Relaxed structures: Cr2OTeCl2

In Cr2OTeCl2 at 1 GPa, every Cr atom was replaced by Al or Fe. Each began in the structure of Cr2OTeCl2, and the atoms and the lattice relaxed at 1 GPa within its symmetry.

Cr2OTeCl2 (Pmmn), at 1 GPa, spin-polarized, relaxed in r2SCAN+rVV10:
{"group": "Pmmn", "origin": 2, "cell": {"a": 3.179, "b": 5.331, "c": 13.98}, "sites": [["Cl", "2a", 0.25, 0.25, 0.4498], ["Cl", "2a", 0.25, 0.25, 0.9148], ["Cr", "2b", 0.25, 0.75, 0.2161], ["Cr", "2b", 0.25, 0.75, 0.6671], ["O", "2a", 0.25, 0.25, 0.7052], ["Te", "2a", 0.25, 0.25, 0.1727]]}

Al2OTeCl2 (Pmmn), at 1 GPa, relaxed in r2SCAN+rVV10:
{"group": "Pmmn", "origin": 2, "cell": {"a": 3.236, "b": 5.315, "c": 13.576}, "sites": [["Al", "2b", 0.25, 0.75, 0.2259], ["Al", "2b", 0.25, 0.75, 0.6752], ["Cl", "2a", 0.25, 0.25, 0.4449], ["Cl", "2a", 0.25, 0.25, 0.9141], ["O", "2a", 0.25, 0.25, 0.7039], ["Te", "2a", 0.25, 0.25, 0.1747]]}

Al2OTeCl2 (Pmmn), at 1 GPa, relaxed in rVV10:
{"group": "Pmmn", "origin": 2, "cell": {"a": 3.272, "b": 5.412, "c": 13.565}, "sites": [["Al", "2b", 0.25, 0.75, 0.2267], ["Al", "2b", 0.25, 0.75, 0.6731], ["Cl", "2a", 0.25, 0.25, 0.4488], ["Cl", "2a", 0.25, 0.25, 0.9168], ["O", "2a", 0.25, 0.25, 0.7037], ["Te", "2a", 0.25, 0.25, 0.1736]]}

Fe2OTeCl2 (Pmmn), at 1 GPa, spin-polarized, relaxed in r2SCAN+rVV10:
{"group": "Pmmn", "origin": 2, "cell": {"a": 3.355, "b": 4.805, "c": 14.026}, "sites": [["Cl", "2a", 0.25, 0.25, 0.4351], ["Cl", "2a", 0.25, 0.25, 0.9083], ["Fe", "2b", 0.25, 0.75, 0.2466], ["Fe", "2b", 0.25, 0.75, 0.6782], ["O", "2a", 0.25, 0.25, 0.6943], ["Te", "2a", 0.25, 0.25, 0.165]]}

Fe2OTeCl2 (Pmmn), at 1 GPa, spin-polarized, relaxed in rVV10:
{"group": "Pmmn", "origin": 2, "cell": {"a": 3.421, "b": 4.809, "c": 13.703}, "sites": [["Cl", "2a", 0.25, 0.25, 0.4367], ["Cl", "2a", 0.25, 0.25, 0.9176], ["Fe", "2b", 0.25, 0.75, 0.2538], ["Fe", "2b", 0.25, 0.75, 0.6792], ["O", "2a", 0.25, 0.25, 0.6929], ["Te", "2a", 0.25, 0.25, 0.1683]]}
